TiNb2N (P4/nmm)

TiNb2N was modelled from HfNb2N (P4/nmm) by replacing Hf by Ti.

Structure relaxed by r2SCAN in our DFT code. Relaxed separately: the hybrid HSE06 (our DFT code), PBEsol (our DFT code) and the machine-learned potential PET-OMat-S.

Computing times, on virtual CPUs of a shared AMD EPYC server
Method | k-points | One run
r2SCAN (our DFT code) | 11×11×3 | 32 s on 1 CPU
r2SCAN (VASP) | 11×11×3 | not given
PBEsol (our DFT code) | 11×11×3 | 19 s on 1 CPU
r2SCAN+SOC (our DFT code) | 11×11×3 | 60 s on 1 CPU
TM (VASP) | 11×11×3 | not given
HSE06 (our DFT code) | 9×9×3 | 34 s on 4 CPUs
HSE12s (our DFT code) | 9×9×3 | 39 s on 4 CPUs
PET-OMat-S | n/a | under 1 s on 1 CPU
One run is the wall time to compute the 8-atom cell from scratch, at fixed geometry with those k-points, plus any analysis of its bands, orbitals and charges, which differs between methods.

HSE06 tends to make a metal's bands too wide and its moments too large, so a GGA is often nearer to measurement. The density of states is a broadened average over interpolated bands, and can be 20% or more from the value at the Fermi level itself.

The crystal is tetragonal (P4/nmm). Its primitive cell in JSON:
{"lattice_angstrom": [[-3.1403, 0.0, 0.0], [0.0, -3.1403, 0.0], [0.0, 0.0, 11.4167]], "species": ["N", "N", "Nb", "Nb", "Nb", "Nb", "Ti", "Ti"], "fractional": [[0.5, 0.0, 0.9099], [0.0, 0.5, 0.0901], [0.5, 0.0, 0.4274], [0.0, 0.5, 0.5726], [0.5, 0.0, 0.727], [0.0, 0.5, 0.273], [0.5, 0.0, 0.086], [0.0, 0.5, 0.914]]}

Property | Method and value
Formation energy (eV/atom) | r2SCAN gives −0.860, HSE06 gives −0.823, PBEsol gives −0.860, PET-OMat-S gives −0.784
Volume per atom (Å³) | r2SCAN gives 14.07, HSE06 gives 13.94, PBEsol gives 13.72, PET-OMat-S gives 14.34
Bulk modulus (GPa) | HSE06 gives 204, PBEsol gives 205, PET-OMat-S gives 191
Density of states at E_F (states/eV per atom) | r2SCAN gives 0.70, HSE06 gives 0.47, PBEsol gives 0.73
Highest phonon at Γ (cm⁻¹) | r2SCAN gives 616, PBEsol gives 628, PET-OMat-S gives 616

It has no band gap in r2SCAN, and the states at the Fermi level are mainly Nb d and Ti d. It has none in HSE06 or HSE12s either. Local-orbital LDA in the program SIESTA disagrees on the formation energy, giving −1.114 eV/atom.

At 0 K, r2SCAN finds no imaginary vibration at the zone centre.